Relaxed structures: BaFe2S4

Films of BaFe2S4 with (100) faces were cut to different thicknesses. Each has the bulk's composition, and bare surfaces. Indices refer to the conventional cell of the ordered crystal (I4/m). The in-plane lattice was held at the bulk's, and all atoms relaxed.

BaFe2S4 (I4/m), relaxed in LDA (GPAW):
{"group": "I4/m", "cell": {"a": 7.273, "c": 4.953}, "sites": [["Ba", "2a", 0, 0, 0], ["Fe", "4d", 0, 0.5, 0.25], ["S", "8h", 0.1117, 0.7027, 0.5]]}

The (100) surface of BaFe2S4 (I4/m), 3.6 Å film, relaxed in LDA (GPAW) (doubtful):
7
Lattice="4.9532 0 0 0 7.2733 0 0 0 15.9501" pbc="T T F"
S 2.477 6.428 6.514
S 0 1.539 7.229
Fe 1.248 0 7.975
Fe 3.705 0 7.975
Ba 2.477 3.637 7.975
S 0 5.734 8.721
S 2.477 0.845 9.436

The (100) surface of BaFe2S4 (I4/m), 7.3 Å film, relaxed in LDA (GPAW) (doubtful):
14
Lattice="4.9532 0 0 0 7.2733 0 0 0 19.5803" pbc="T T F"
S 2.477 6.505 6.429
S 0 1.551 7.133
Fe 1.242 0.05 7.873
Fe 3.711 0.05 7.873
Ba 2.477 3.722 8.238
S 0 5.787 8.628
S 2.477 0.814 9.4
S 0 2.823 10.18
S 2.477 5.122 10.952
Ba 0 7.188 11.342
Fe 1.234 3.586 11.708
Fe 3.719 3.586 11.708
S 2.477 2.085 12.447
S 0 4.405 13.151

The (100) surface of BaFe2S4 (I4/m), 10.9 Å film, relaxed in LDA (GPAW) (doubtful):
21
Lattice="4.9532 0 0 0 7.2733 0 0 0 23.2104" pbc="T T F"
S 2.477 6.473 6.468
S 0 1.534 7.122
Fe 1.242 0.047 7.904
Fe 3.711 0.047 7.904
Ba 2.477 3.701 8.146
S 0 5.838 8.736
S 2.477 0.832 9.411
S 0 2.82 10.131
S 2.477 5.14 10.834
Ba 0 0 11.605
Fe 1.236 3.637 11.605
Fe 3.718 3.637 11.605
S 2.477 2.134 12.376
S 0 4.453 13.08
S 2.477 6.441 13.8
S 0 1.435 14.475
Ba 2.477 3.572 15.065
Fe 1.242 7.226 15.307
Fe 3.711 7.226 15.307
S 0 5.739 16.088
S 2.477 0.8 16.743
